Relaxed structures: Au5Sn

Superlattices of Au5Sn and Cu5Sn were built with (10-10) interfaces. Each has n planes of Au and then n of Cu, and n was varied. Each stands free: its atoms and lattice relaxed, so the two kinds of layer share one in-plane lattice. The two pure crystals are given unstrained, in the same structure.

Au5Sn (R32), relaxed in r2SCAN:
{"group": "R32", "cell": {"a": 5.13, "c": 14.523}, "sites": [["Au", "6c", 0, 0, 0.17], ["Au", "9d", 0, 0.6716, 0], ["Sn", "3b", 0, 0, 0.5]]}

Au5Sn (R32), relaxed in HSE06:
{"group": "R32", "cell": {"a": 5.131, "c": 14.51}, "sites": [["Au", "6c", 0, 0, 0.1696], ["Au", "9d", 0, 0.6709, 0], ["Sn", "3b", 0, 0, 0.5]]}

Cu5Au5Sn2 (P2), 1 + 1 superlattice, relaxed in PBEsol:
{"group": "P2", "cell": {"a": 5.366, "b": 4.69, "c": 7.418, "beta": 94.52}, "sites": [["Au", "1d", 0.5, 0.8483, 0.5], ["Au", "2e", 0.167, 0.4765, 0.6807], ["Au", "2e", 0.1752, 0.8608, 0.1555], ["Cu", "1a", 0, 0.3418, 0], ["Cu", "2e", 0.3366, 0.9885, 0.8313], ["Cu", "2e", 0.3405, 0.3514, 0.3377], ["Sn", "1b", 0, 0.985, 0.5], ["Sn", "1c", 0.5, 0.4706, 0]]}

Cu5Au5Sn2 (P2), 1 + 1 superlattice, relaxed in HSE06:
{"group": "P2", "cell": {"a": 5.441, "b": 4.716, "c": 7.532, "beta": 94.24}, "sites": [["Au", "1d", 0.5, 0.8586, 0.5], ["Au", "2e", 0.1724, 0.8604, 0.1572], ["Au", "2e", 0.1744, 0.4716, 0.6785], ["Cu", "1a", 0, 0.3474, 0], ["Cu", "2e", 0.3332, 0.3576, 0.3346], ["Cu", "2e", 0.3356, 0.9834, 0.8336], ["Sn", "1b", 0, 0.9775, 0.5], ["Sn", "1c", 0.5, 0.4703, 0]]}

Cu5Au5Sn2 (P21), 2 + 2 superlattice, relaxed in PBEsol:
{"group": "P2_1", "cell": {"a": 7.509, "b": 4.673, "c": 10.662, "beta": 92.15}, "sites": [["Au", "2a", 0.0863, 0.5179, 0.0504], ["Au", "2a", 0.0922, 0.6413, 0.7744], ["Au", "2a", 0.2828, 0.1491, 0.876], ["Au", "2a", 0.3769, 0.6281, 0.4423], ["Au", "2a", 0.4504, 0.5441, 0.7062], ["Cu", "2a", 0.0593, 0.4904, 0.5294], ["Cu", "2a", 0.0791, 0.6514, 0.2997], ["Cu", "2a", 0.2143, 0.16, 0.3651], ["Cu", "2a", 0.3983, 0.5113, 0.1995], ["Cu", "2a", 0.4218, 0.6501, 0.9604], ["Sn", "2a", 0.2504, 0.0098, 0.1276], ["Sn", "2a", 0.2549, 0.0466, 0.6129]]}

Cu5Au5Sn2 (P21), 2 + 2 superlattice, relaxed in HSE06:
{"group": "P2_1", "cell": {"a": 7.561, "b": 4.71, "c": 10.888, "beta": 93.16}, "sites": [["Au", "2a", 0.081, 0.6385, 0.7741], ["Au", "2a", 0.0911, 0.5292, 0.0501], ["Au", "2a", 0.2744, 0.1421, 0.8774], ["Au", "2a", 0.3881, 0.6316, 0.4479], ["Au", "2a", 0.4416, 0.5385, 0.712], ["Cu", "2a", 0.0644, 0.4956, 0.5303], ["Cu", "2a", 0.0869, 0.6463, 0.3013], ["Cu", "2a", 0.2278, 0.1505, 0.3717], ["Cu", "2a", 0.4049, 0.5216, 0.2054], ["Cu", "2a", 0.421, 0.645, 0.9626], ["Sn", "2a", 0.25, 0.0389, 0.6179], ["Sn", "2a", 0.2521, 0.0224, 0.1284]]}

Cu5Sn (R32), relaxed in r2SCAN:
{"group": "R32", "cell": {"a": 4.594, "c": 12.938}, "sites": [["Cu", "6c", 0, 0, 0.1681], ["Cu", "9d", 0, 0.6774, 0], ["Sn", "3b", 0, 0, 0.5]]}

Cu5Sn (R32), relaxed in PBEsol:
{"group": "R32", "cell": {"a": 4.573, "c": 12.875}, "sites": [["Cu", "6c", 0, 0, 0.1686], ["Cu", "9d", 0, 0.6776, 0], ["Sn", "3b", 0, 0, 0.5]]}

Cu5Sn (R32), relaxed in HSE06:
{"group": "R32", "cell": {"a": 4.644, "c": 13.122}, "sites": [["Cu", "6c", 0, 0, 0.1663], ["Cu", "9d", 0, 0.6744, 0], ["Sn", "3b", 0, 0, 0.5]]}
